NaTiSTe (P3m1)

This crystal was derived from LiTiSTe (P3m1; itself made from LiTiTe2 by substitution) by replacing Li by Na.

Structure relaxed by PBE in the program VASP. Relaxed separately: the machine-learned potential PET-OMat-S.

Computing times, on virtual CPUs of a shared server
Method | k-points | One run
PBE (VASP) | 13×13×6 | 2.4 min on 2 CPUs
PET-OMat-S | n/a | 1 s on 1 CPU
One run is the wall time to compute the 4-atom cell from scratch, at fixed geometry with those k-points, plus any analysis of its bands, orbitals and charges, which differs between methods.

The density of states is a broadened average over interpolated bands, and can be 20% or more from the value at the Fermi level itself. The orbitals' densities at the program's own Fermi level add up to more than the PBE density of states. Two such values in three are over 10% too low, and some by half. The formation energy's elemental references include the S8 molecule. The Fermi velocity is from interpolated bands, which at times puts it 10 to 20% too low. Bulk NaTiSTe was computed with parallel spins. At its relaxed geometry under PBE, one antiparallel start ends about 45 meV per magnetic atom higher, and no other order was tried.

The crystal is trigonal (P3m1). Its primitive cell in JSON:
{"lattice_angstrom": [[0.0, -3.2536, 1.8784], [0.0, 3.2536, 1.8784], [-7.3715, 0.0, 0.0]], "species": ["Na", "S", "Ti", "Te"], "fractional": [[0.0, 0.0, 0.5299], [0.6667, 0.3333, 0.7908], [0.0, 0.0, 0.9691], [0.3333, 0.6667, 0.2102]]}

At 0 K, PET-OMat-S finds no imaginary vibration in a supercell of 16 atoms.

Formation energy (eV/atom): PBE gives −1.032, PET-OMat-S gives −1.040
Spin moment per atom (μB): PBE gives 0.23
Volume per atom (Å³): PBE gives 22.53, PET-OMat-S gives 22.42
Bulk modulus (GPa): PET-OMat-S gives 42
Density of states at E_F (states/eV per atom): PBE gives 0.39
Mean Fermi velocity (10⁵ m/s): PBE gives 2.0

It has no band gap in PBE, and the states at the Fermi level are mainly Ti d.